Crystal record: Ta2WNb3 (Amm2)

This crystal was built from Ta2WMo3 (Amm2; itself made from Ta by substitution) by replacing Mo by Nb.

Method
r2SCAN: meta-GGA DFT (our DFT code), gave the structure
PBEsol: plane-wave DFT (our DFT code), relaxed for itself

Computing times, on virtual CPUs of a shared AMD EPYC server
Method | k-points | One run
r2SCAN (our DFT code) | 12×9×9 | 1.7 min on 1 CPU
PBEsol (our DFT code) | 12×9×9 | 75 s on 1 CPU
LAK (VASP) | 12×9×9 | not given
HSE06 (our DFT code) | 10×7×7 | 79 s on 6 CPUs
One run is the wall time to compute the 6-atom cell from scratch, at fixed geometry with those k-points, plus any analysis of its bands, orbitals and charges, which differs between methods.

The plasma energy is the unscreened one, from the bands' slopes on the Fermi surface, which was sampled on a fine grid of its own, and not on the k-mesh. It is not the plasmon's energy, which is shifted by transitions between bands. Among metals that have been measured, Drude fits to optical data mostly come within 10% of such values for simple and noble metals. They are up to about 40% lower for transition metals and their compounds, and lower still for strongly correlated ones. The mean over directions is a root mean square. Spin-orbit coupling can matter with Ta and W: in tests on metals with 5d elements, it lowered the plasma energy by 5% typically and 17% at most. The resistivity is only the part that phonons cause in a perfect, ordered crystal, by the Boltzmann equation with harmonic phonons and no thermal expansion. In tests, half of 74 compounds measured 1.1 to 2 times r2SCAN's value, or 1.2 to 2.1 times PBEsol's, in part from their defects. A quarter measured more, carbides often several times as much, and a few about a third less than was computed. Spin-orbit coupling is left out, and can matter with Ta or W: in tests with Ta, W, Re, Ir and Pt, leaving it out put the resistivity 4 to 36% low. The mean over directions is the inverse of the mean conductivity, and is near a polycrystal's value.

Structure
data_Ta2WNb3
_symmetry_space_group_name_H-M 'Amm2'
_symmetry_Int_Tables_number 38
_cell_length_a 3.26
_cell_length_b 4.672
_cell_length_c 13.871
_cell_angle_alpha 90
_cell_angle_beta 90
_cell_angle_gamma 90
loop_
_atom_site_label
_atom_site_fract_x
_atom_site_fract_y
_atom_site_fract_z
Nb1 0.5 0 0.8372
Nb2 0.5 0 0.5002
Nb3 0 0 0.3331
Ta1 0 0 0.6665
Ta2 0.5 0 0.1623
W1 0 0 0.0007

Properties
Formation energy (eV/atom): r2SCAN gives −0.012, PBEsol gives −0.018
Volume per atom (Å³): r2SCAN gives 17.61, PBEsol gives 17.20
Resistivity from phonons at 300 K (mean over directions), in μΩ cm: r2SCAN gives 17.5, PBEsol gives 14.6
Drude plasma energy (mean over directions), in eV: r2SCAN gives 7.33, PBEsol gives 7.58

It has no band gap in r2SCAN, and the states at the Fermi level are mainly Nb d and Ta d. It has none in HSE06 either.

Stability
At 0 K, r2SCAN finds no imaginary vibration in a supercell of 216 atoms.